Monoclinic Pd6Ni2AgSn3 from first principles

This crystal was modelled from Pd2NiSn (Fmmm) by replacing 33.3% of the Ni by Ag in an ordered pattern.

How was it computed?
Structure relaxed by PBEsol in the program VASP. Relaxed separately: the machine-learned potential SevenNet-l3i5.

Computing times, on virtual CPUs of a shared Intel Xeon server
Method | k-points | One run
PBEsol (VASP) | 7×7×5 | 3.1 min on 4 CPUs
r2SCAN (VASP) | 7×7×5 | 4.7 min on 8 CPUs
TM (VASP) | 7×7×5 | 5.6 min on 8 CPUs
SevenNet-l3i5 | n/a | under 1 s on 1 CPU
One run is the wall time to compute the 12-atom cell from scratch, at fixed geometry with those k-points, plus any analysis of its bands, orbitals and charges, which differs between methods.

The properties listed below are for a state with no moment on Ni. The density of states is a broadened average over interpolated bands, and can be 20% or more from the value at the Fermi level itself. A review of the runs doubts the density of states, as the average over energy may be far from the value at the Fermi level itself, and can even change the other way.

Where are the atoms?
data_Pd6Ni2AgSn3
_symmetry_space_group_name_H-M 'C2/m'
_symmetry_Int_Tables_number 12
_cell_length_a 9.572
_cell_length_b 5.616
_cell_length_c 6.802
_cell_angle_alpha 90
_cell_angle_beta 91.21
_cell_angle_gamma 90
loop_
_atom_site_label
_atom_site_fract_x
_atom_site_fract_y
_atom_site_fract_z
Ag1 0 0.5 0.5
Ni1 0.1664 0 0.1712
Pd1 0.25 0.25 0.5
Pd2 0.4184 0.2524 0.1631
Sn1 0 0 0.5
Sn2 0.6742 0 0.1558

What does the calculation predict?
Formation energy (eV/atom): PBEsol gives −0.391, SevenNet-l3i5 gives −0.373
Volume per atom (Å³): PBEsol gives 15.23, SevenNet-l3i5 gives 16.18
Bulk modulus (GPa): SevenNet-l3i5 gives 143
Density of states within 0.4 eV of E_F (states/eV per atom): PBEsol gives 0.36

It has no band gap in PBEsol, and the states at the Fermi level are mainly Pd d and Ni d.

What is known of its stability?
At 0 K, SevenNet-l3i5 finds no imaginary vibration at the zone centre. Its PBEsol energy of mixing from Pd2NiSn and Pd2AgSn in the P4/mmm structure is +4 meV/atom.